Relaxed structures: VO2

The crystal structure of VO2 was changed from C2/m to P21/c, Pnma or anatase. The composition was held, and the atoms and the lattice relaxed within each structure's symmetry.

VO2 (Pnnm), spin-polarized, relaxed in PBE (VASP):
{"group": "Pnnm", "cell": {"a": 4.588, "b": 4.588, "c": 2.843}, "sites": [["O", "4g", 0.2, 0.7998, 0], ["V", "2b", 0, 0, 0.5]]}
